Relaxed structures: Mn4SeTe3

Shear strain was applied to Mn4SeTe3 between [100] and [001]. The strain is the decrease of the right angle between them, in hundredths of a radian. Only the atoms relaxed in the strained cells.

Mn4SeTe3 (Pmm2), spin-polarized, unstable to distortion according to a learned potential, relaxed in rev-vdW-DF2 (VASP):
{"group": "Pmm2", "cell": {"a": 4.062, "b": 4.064, "c": 12.053}, "sites": [["Mn", "1b", 0, 0.5, 0.0123], ["Mn", "1b", 0, 0.5, 0.4938], ["Mn", "1c", 0.5, 0, 0.0123], ["Mn", "1c", 0.5, 0, 0.4937], ["Se", "1a", 0, 0, 0.1298], ["Te", "1a", 0, 0, 0.6354], ["Te", "1d", 0.5, 0.5, 0.3523], ["Te", "1d", 0.5, 0.5, 0.8703]]}

Mn4SeTe3 (Pmm2), +1.8% shear strain between [100] and [001], spin-polarized, relaxed in rev-vdW-DF2 (VASP):
{"group": "Pm", "cell": {"a": 4.063, "b": 4.064, "c": 12.054, "beta": 91.03}, "sites": [["Mn", "1a", 0.5006, 0, 0.9876], ["Mn", "1a", 0.5012, 0, 0.5064], ["Mn", "1b", 0.9987, 0.5, 0.9875], ["Mn", "1b", 0.9988, 0.5, 0.5063], ["Se", "1a", 0.9951, 0, 0.8702], ["Te", "1a", 0.9946, 0, 0.3648], ["Te", "1b", 0.5055, 0.5, 0.1295], ["Te", "1b", 0.5055, 0.5, 0.6477]]}

Mn4SeTe3 (Pmm2), +3.6% shear strain between [100] and [001], spin-polarized, relaxed in rev-vdW-DF2 (VASP):
{"group": "Pm", "cell": {"a": 4.063, "b": 4.064, "c": 12.056, "beta": 92.06}, "sites": [["Mn", "1a", 0.5006, 0, 0.9875], ["Mn", "1a", 0.5027, 0, 0.5064], ["Mn", "1b", 0.9974, 0.5, 0.9875], ["Mn", "1b", 0.998, 0.5, 0.5064], ["Se", "1a", 0.9894, 0, 0.8701], ["Te", "1a", 0.9893, 0, 0.3648], ["Te", "1b", 0.5111, 0.5, 0.1295], ["Te", "1b", 0.5115, 0.5, 0.6478]]}

Mn4SeTe3 (Pmm2), +5.4% shear strain between [100] and [001], spin-polarized, relaxed in rev-vdW-DF2 (VASP):
{"group": "Pm", "cell": {"a": 4.064, "b": 4.064, "c": 12.058, "beta": 93.09}, "sites": [["Mn", "1a", 0.4962, 0, 0.4935], ["Mn", "1a", 0.4987, 0, 0.0126], ["Mn", "1b", 0.0034, 0.5, 0.4935], ["Mn", "1b", 0.0037, 0.5, 0.0125], ["Se", "1a", 0.0155, 0, 0.1299], ["Te", "1a", 0.0163, 0, 0.6351], ["Te", "1b", 0.4831, 0.5, 0.8707], ["Te", "1b", 0.4832, 0.5, 0.3522]]}
